Relaxed structures: KTmS2

In KTmS2, every K atom was replaced by Li or Ag. Each began in the structure of KTmS2, and the atoms and the lattice relaxed within its symmetry.

KTmS2 (R-3m), spin-polarized, relaxed in PBEsol (our DFT code):
{"group": "R-3m", "cell": {"a": 3.975, "c": 21.588}, "sites": [["K", "3a", 0, 0, 0], ["S", "6c", 0, 0, 0.2332], ["Tm", "3b", 0, 0, 0.5]]}

KTmS2 (R-3m), spin-polarized, relaxed in r2SCAN (VASP):
{"group": "R-3m", "cell": {"a": 4.017, "c": 21.74}, "sites": [["K", "3a", 0, 0, 0], ["S", "6c", 0, 0, 0.233], ["Tm", "3b", 0, 0, 0.5]]}

LiTmS2 (R-3m), spin-polarized, relaxed in r2SCAN (VASP):
{"group": "R-3m", "cell": {"a": 3.871, "c": 18.191}, "sites": [["Li", "3a", 0, 0, 0], ["S", "6c", 0, 0, 0.2494], ["Tm", "3b", 0, 0, 0.5]]}

AgTmS2 (R-3m), spin-polarized, unstable to distortion according to a learned potential, relaxed in PBEsol (our DFT code):
{"group": "R-3m", "cell": {"a": 3.965, "c": 17.371}, "sites": [["Ag", "3a", 0, 0, 0], ["S", "6c", 0, 0, 0.2493], ["Tm", "3b", 0, 0, 0.5]]}

AgTmS2 (R-3m), spin-polarized, unstable to distortion according to a learned potential, relaxed in r2SCAN (VASP):
{"group": "R-3m", "cell": {"a": 3.985, "c": 18.191}, "sites": [["Ag", "3a", 0, 0, 0], ["S", "6c", 0, 0, 0.2465], ["Tm", "3b", 0, 0, 0.5]]}

AgTmS2 (R-3m), held on the lattice of KTmS2, spin-polarized, relaxed in PBEsol (our DFT code):
{"group": "R-3m", "cell": {"a": 3.975, "c": 21.589}, "sites": [["Ag", "3a", 0, 0, 0], ["S", "6c", 0, 0, 0.2406], ["Tm", "3b", 0, 0, 0.5]]}

AgTmS2 (R-3m), held on the lattice of KTmS2, spin-polarized, relaxed in r2SCAN (VASP):
{"group": "R-3m", "cell": {"a": 4.018, "c": 21.741}, "sites": [["Ag", "3a", 0, 0, 0], ["S", "6c", 0, 0, 0.238], ["Tm", "3b", 0, 0, 0.5]]}
